Relaxed structures: W2MoVS8

In W2MoVS8, one S atom in 16 (site 3 of 4) was replaced by P or As. All runs used one cell of 24 atoms, in which the atoms and the lattice relaxed.

W2MoVS8 (Imm2), relaxed in r2SCAN+D3(BJ) (our DFT code):
{"group": "Imm2", "cell": {"a": 3.169, "b": 24.329, "c": 5.496}, "sites": [["Mo", "2b", 0, 0.5, 0.6644], ["S", "4d", 0, 0.0621, 0.3392], ["S", "4d", 0, 0.186, 0.6676], ["S", "4d", 0, 0.3141, 0.667], ["S", "4d", 0, 0.4388, 0.3256], ["V", "2a", 0, 0, 0.6689], ["W", "4d", 0, 0.2499, 0.334]]}

W2MoVS8 (Imm2), relaxed in rVV10 (our DFT code):
{"group": "Imm2", "cell": {"a": 3.215, "b": 24.536, "c": 5.576}, "sites": [["Mo", "2b", 0, 0.5, 0.6648], ["S", "4d", 0, 0.0625, 0.3391], ["S", "4d", 0, 0.1856, 0.6675], ["S", "4d", 0, 0.3145, 0.6669], ["S", "4d", 0, 0.4385, 0.3259], ["V", "2a", 0, 0, 0.6684], ["W", "4d", 0, 0.2499, 0.334]]}

W2MoVS8 (Imm2), relaxed in HSE06+D3(BJ) (our DFT code):
{"group": "Imm2", "cell": {"a": 3.115, "b": 23.469, "c": 5.4}, "sites": [["Mo", "2b", 0, 0.5, 0.6632], ["S", "4d", 0, 0.0639, 0.3401], ["S", "4d", 0, 0.1836, 0.6678], ["S", "4d", 0, 0.3166, 0.6668], ["S", "4d", 0, 0.4368, 0.3245], ["V", "2a", 0, 0, 0.6703], ["W", "4d", 0, 0.2499, 0.334]]}

W2MoVS8 (started in Imm2), relaxed in optB88-vdW (CP2K):
{"group": "Cm", "cell": {"a": 6.389, "b": 24.459, "c": 3.192, "beta": 119.97}, "sites": [["Mo", "2a", 0.3341, 0, 0.3339], ["S", "4b", 0.1605, 0.0626, 0.6603], ["S", "4b", 0.1736, 0.4385, 0.6733], ["S", "4b", 0.3329, 0.3142, 0.3332], ["S", "4b", 0.3335, 0.1857, 0.3338], ["V", "2a", 0.3318, 0.5, 0.3315], ["W", "4b", 0.1665, 0.2499, 0.6668]]}

P substituting for S (site 3 of 4) in W2MoVS8 (Imm2), 1 in 16, relaxed in r2SCAN+D3(BJ) (our DFT code):
24
Lattice="-6.3595 0.0001 0 -3.1798 0.0046 5.5154 1.5895 12.0212 2.7678" pbc="T T T"
V -4.769 0.006 0.925
V -1.59 0.02 0.927
S -6.35 1.505 1.787
S -3.189 1.505 1.787
W -3.185 5.993 1.85
W 0.004 5.993 1.85
Mo -6.36 0.025 3.66
Mo -3.179 0.024 3.659
S -6.362 4.449 3.689
S -3.178 4.449 3.689
S -6.348 7.545 3.697
S -3.192 7.545 3.697
S -7.949 1.527 4.632
S -4.769 1.527 4.622
W -4.77 5.992 4.61
W -1.59 5.992 4.616
S -4.772 10.558 4.561
S -1.587 10.556 4.561
S -7.95 7.554 6.445
S -4.77 7.551 6.431
P -7.95 4.432 6.451
S -4.77 4.455 6.453
S -6.36 10.535 7.389
S -3.18 10.54 7.391

P substituting for S (site 3 of 4) in W2MoVS8 (Imm2), 1 in 16, relaxed in rVV10 (our DFT code):
24
Lattice="-6.4513 -0.0001 0 -3.2256 0.0055 5.5951 1.6129 12.1533 2.8099" pbc="T T T"
V -4.838 0 0.935
V -1.614 0.015 0.937
S -6.443 1.521 1.814
S -3.235 1.521 1.814
W -3.231 6.064 1.876
W 0.006 6.064 1.876
Mo -6.452 0.02 3.716
Mo -3.226 0.02 3.715
S -6.453 4.496 3.743
S -3.223 4.496 3.743
S -6.44 7.641 3.751
S -3.236 7.641 3.751
S -4.841 10.663 4.631
S -1.611 10.662 4.631
S -8.065 1.546 4.698
S -4.839 1.547 4.689
W -4.838 6.064 4.677
W -1.612 6.064 4.685
P -8.064 4.476 6.546
S -4.838 4.502 6.547
S -4.838 7.647 6.525
S -8.064 7.653 6.539
S -6.452 10.638 7.497
S -3.226 10.643 7.5

P substituting for S (site 3 of 4) in W2MoVS8 (Imm2), 1 in 16, relaxed in HSE06+D3(BJ) (our DFT code):
24
Lattice="-6.2422 -0.0004 -0.0001 -3.121 0.0035 5.4127 1.5614 11.5807 2.7149" pbc="T T T"
V -4.62 0 0.924
V -1.624 0.02 0.93
S -3.137 1.548 1.748
S -6.23 1.476 1.751
W -3.123 5.773 1.811
W 0.004 5.773 1.812
Mo -3.122 0.023 3.55
Mo -6.242 0.025 3.621
S -6.243 4.223 3.615
S -3.118 4.225 3.614
S -6.231 7.328 3.625
S -3.13 7.329 3.624
S -4.668 1.518 4.542
W -4.68 5.773 4.521
W -1.56 5.77 4.524
S -4.685 10.147 4.471
S -1.555 10.072 4.471
S -7.818 1.517 4.558
P -7.803 4.198 6.327
S -4.68 4.231 6.33
S -7.802 7.334 6.32
S -4.68 7.337 6.308
S -6.257 10.1 7.256
S -3.106 10.107 7.258

P substituting for S (site 3 of 4) in W2MoVS8 (Imm2), 1 in 16, relaxed in optB88-vdW (CP2K):
24
Lattice="-6.4052 -0.0001 0 -3.2026 0.0047 5.5544 1.6013 12.1238 2.7876" pbc="T T T"
V -4.804 0.002 0.927
V -1.603 0.016 0.928
S -6.398 1.515 1.804
S -3.211 1.516 1.804
W -3.205 6.05 1.861
W 0.005 6.05 1.861
Mo -6.406 0.02 3.694
Mo -3.203 0.019 3.693
S -6.406 4.49 3.713
S -3.2 4.49 3.713
S -6.394 7.617 3.72
S -3.212 7.617 3.72
W -4.803 6.049 4.64
W -1.6 6.049 4.645
S -4.807 10.64 4.598
S -1.6 10.638 4.598
S -8.007 1.544 4.664
S -4.805 1.545 4.657
P -8.006 4.463 6.495
S -4.803 4.496 6.496
S -8.006 7.625 6.488
S -4.803 7.622 6.476
S -6.406 10.611 7.443
S -3.203 10.616 7.446

As substituting for S (site 3 of 4) in W2MoVS8 (Imm2), 1 in 16, relaxed in r2SCAN+D3(BJ) (our DFT code):
24
Lattice="-6.3643 0.0001 0.0001 -3.1822 0.0133 5.5203 1.5907 12.0852 2.7894" pbc="T T T"
V -1.592 0.009 0.918
S -6.357 1.491 1.779
S -3.19 1.492 1.779
W -3.179 6.056 1.874
W -0.003 6.056 1.874
Mo -6.363 0.017 3.656
Mo -3.184 0.017 3.655
S -6.366 4.514 3.713
S -3.181 4.514 3.713
S -6.355 7.61 3.715
S -3.191 7.61 3.715
V -3.182 12.083 3.706
S -7.956 1.519 4.623
S -4.773 1.523 4.617
W -4.773 6.06 4.631
W -1.591 6.059 4.629
S -4.776 10.611 4.578
S -1.59 10.609 4.579
As -7.956 4.33 6.479
S -4.773 4.524 6.477
S -7.955 7.598 6.467
S -4.773 7.62 6.455
S -6.365 10.594 7.409
S -3.182 10.598 7.411

As substituting for S (site 3 of 4) in W2MoVS8 (Imm2), 1 in 16, relaxed in rVV10 (our DFT code):
24
Lattice="-6.4565 0.0001 0 -3.2283 0.0156 5.6 1.6138 12.2327 2.8343" pbc="T T T"
V -1.615 0.002 0.928
S -6.451 1.506 1.807
S -3.235 1.506 1.807
W -3.229 6.139 1.9
W 0.001 6.139 1.9
Mo -6.455 0.011 3.713
Mo -3.231 0.012 3.712
S -6.458 4.574 3.768
S -3.226 4.573 3.768
S -6.448 7.718 3.769
S -3.236 7.717 3.768
V -3.229 12.225 3.762
S -8.071 1.538 4.688
S -4.843 1.544 4.683
W -4.842 6.144 4.699
W -1.614 6.143 4.701
S -4.845 10.731 4.652
S -1.613 10.73 4.652
S -4.842 7.728 6.55
As -8.07 4.361 6.574
S -4.842 4.585 6.573
S -8.07 7.71 6.56
S -6.458 10.713 7.521
S -3.229 10.715 7.523

As substituting for S (site 3 of 4) in W2MoVS8 (Imm2), 1 in 16, relaxed in HSE06+D3(BJ) (our DFT code):
24
Lattice="-6.2484 0.0004 -0.0002 -3.124 0.0103 5.4185 1.5613 11.6357 2.7323" pbc="T T T"
V -1.621 0.01 0.919
S -6.237 1.465 1.741
S -3.136 1.534 1.739
W -3.12 5.831 1.834
W -0.007 5.83 1.834
Mo -3.123 0.018 3.545
Mo -6.245 0.019 3.614
S -6.252 4.28 3.638
S -3.123 4.28 3.636
S -6.241 7.384 3.643
S -3.134 7.385 3.643
V -3.066 11.629 3.648
S -7.823 1.51 4.548
S -4.671 1.515 4.538
W -4.687 5.831 4.542
W -1.564 5.829 4.538
S -1.558 10.12 4.483
S -4.689 10.192 4.483
S -7.812 7.374 6.342
S -4.687 7.397 6.331
As -7.813 4.1 6.356
S -4.687 4.289 6.355
S -6.263 10.153 7.269
S -3.11 10.158 7.272

As substituting for S (site 3 of 4) in W2MoVS8 (Imm2), 1 in 16, relaxed in optB88-vdW (CP2K):
24
Lattice="-6.4107 -0.0002 0.0001 -3.2054 0.0142 5.5595 1.603 12.1989 2.8112" pbc="T T T"
V -1.603 0.002 0.916
S -6.406 1.499 1.794
S -3.21 1.499 1.794
W -3.204 6.122 1.887
W -0.002 6.123 1.887
Mo -6.409 0.01 3.688
Mo -3.207 0.011 3.687
S -6.412 4.566 3.741
S -3.204 4.566 3.741
S -6.404 7.69 3.741
S -3.213 7.69 3.741
V -3.204 12.191 3.727
S -4.808 1.541 4.648
S -4.809 10.703 4.615
S -1.6 10.701 4.615
S -8.013 1.534 4.652
W -4.808 6.127 4.665
W -1.603 6.126 4.665
As -8.014 4.349 6.527
S -4.808 4.577 6.524
S -8.014 7.679 6.513
S -4.808 7.7 6.504
S -6.41 10.681 7.463
S -3.204 10.682 7.465
